Relaxed structures: Mg2Y6C

Films of Mg2Y6C were cut with (001) or (110) faces. Each has the bulk's composition, and bare surfaces. Indices refer to the conventional cell of the ordered crystal (C2/m). The in-plane lattice was held at the bulk's, and all atoms relaxed.

The (001) surface of Mg2Y6C (C2/m), 11.4 Å film, relaxed in PBEsol (VASP):
18
Lattice="6.9586 -0.0001 0 -3.4517 6.0422 0 0 0 21.9097" pbc="T T F"
Y 3.474 0.083 6.74
Y 1.82 2.983 6.683
Y 5.158 2.984 6.74
Mg 6.943 0.009 6.845
C 3.47 2.025 8.123
Y 1.756 1.062 9.491
Y 5.139 1.056 9.539
Mg -0.004 4.041 9.494
Y 3.456 3.99 9.491
Mg 3.466 2.027 12.416
Y 0.005 2.078 12.419
Y -1.678 5.012 12.371
Y 1.705 5.006 12.419
C -0.009 4.044 13.786
Mg 6.929 0.017 15.065
Y -1.697 3.084 15.169
Y 1.642 3.086 15.227
Y -0.013 5.986 15.169

The (110) surface of Mg2Y6C (C2/m), 11.4 Å film, relaxed in PBEsol (VASP):
18
Lattice="6.9586 -0.0003 0 -3.4736 6.0342 0 0 0 21.6942" pbc="T T F"
Y 3.439 0.102 6.61
Y 1.771 2.997 6.605
Y 5.112 2.998 6.619
Mg 6.916 0.019 6.736
C 3.438 2.032 8.014
Y 1.742 1.054 9.392
Y 5.123 1.053 9.404
Mg -0.041 4.044 9.383
Y 3.434 3.984 9.4
Mg 3.437 2.032 12.311
Y -0.038 2.092 12.294
Y -1.727 5.023 12.291
Y 1.654 5.022 12.302
C -0.042 4.044 13.68
Mg 6.912 0.023 14.959
Y -1.716 3.078 15.075
Y 1.625 3.079 15.089
Y -0.043 5.974 15.084
